Crystal record: HfSn2PtSe8 (Cm)

The starting structure is that of SnSe2 (P-3m1), with 1/4 of the Sn replaced by Pt and 1/4 of the Sn replaced by Hf in one ordered arrangement.

How was it computed?
We optimised the atoms and lattice with plane-wave HSE06+D3 in VASP, keeping the symmetry. For comparison we relaxed it with r2SCAN+D3(BJ) (our DFT code) and the machine-learned potential PET-OMAD-S+D3(BJ).

Computing times, on virtual CPUs of a shared AMD EPYC server
Method | k-points | One run
HSE06+D3 (VASP) | 3×3×3 | not given
r2SCAN+D3(BJ) (our DFT code) | 6×6×6 | 4.1 min on 2 CPUs
r2SCAN+rVV10 (VASP) | 6×6×6 | not given
HLE17 (VASP) | 6×6×6 | not given
PET-OMAD-S+D3(BJ) | n/a | under 1 s on 1 CPU
One run is the wall time to compute the 12-atom cell from scratch, at fixed geometry with those k-points, plus any analysis of its bands, orbitals and charges, which differs between methods. Semilocal runs correct the energies, forces and stresses of HSE06+D3 (VASP) for a coarse k-mesh, and a single run's time leaves them out.

Spin-orbit coupling is left out of the properties listed below, though the crystal holds Pt. HSE06+D3 (VASP): In tests on layered crystals, this functional mostly had a layer's own lattice within 1%, but put the layers 2 to 3% too far apart. The HSE06+D3 k-mesh is coarse, which can put its gap about 0.1 eV off.

Where are the atoms?
The crystal is monoclinic (Cm). Its primitive cell in fractional coordinates:
a, b, c = 3.757, 7.349, 11.645 Å; α, β, γ = 81.02°, 99.28°, 104.81°
Se 0.8788 0.4914 0.2663
Se 0.6213 0.2568 0.9857
Se 0.3745 0.2253 0.5236
Se 0.1209 0.0332 0.2087
Se 0.8678 0.9614 0.7743
Se 0.6249 0.7694 0.4804
Se 0.3969 0.7791 0.0147
Se 0.1151 0.495 0.7352
Sn 0.5057 0.7613 0.2501
Sn 0.9971 0.4914 0.5029
Hf 0.4933 0.222 0.7646
Pt 0.0036 0.0138 0.9934

What does the calculation predict?
Property | HSE06+D3 | r2SCAN+D3(BJ) | PET-OMAD-S+D3(BJ)
Band gap (eV) | 1.24 | 0.65 | n/a
Formation energy (eV/atom) | n/a | −0.691 | −0.568
Volume per atom (Å³) | 25.38 | 25.12 | 22.37
Bulk modulus (GPa) | n/a | n/a | 44

In HSE06+D3 the gap is indirect; the valence edge is mainly Se p. rVV10 in our DFT code disagrees on the band gap, giving 0.04 eV. Local-orbital rev-vdW-DF2 in the program CP2K disagrees on the band gap, giving 0.19 eV.

What is known of its stability?
At 0 K, PET-OMAD-S+D3(BJ) finds no imaginary vibration in a supercell of 48 atoms.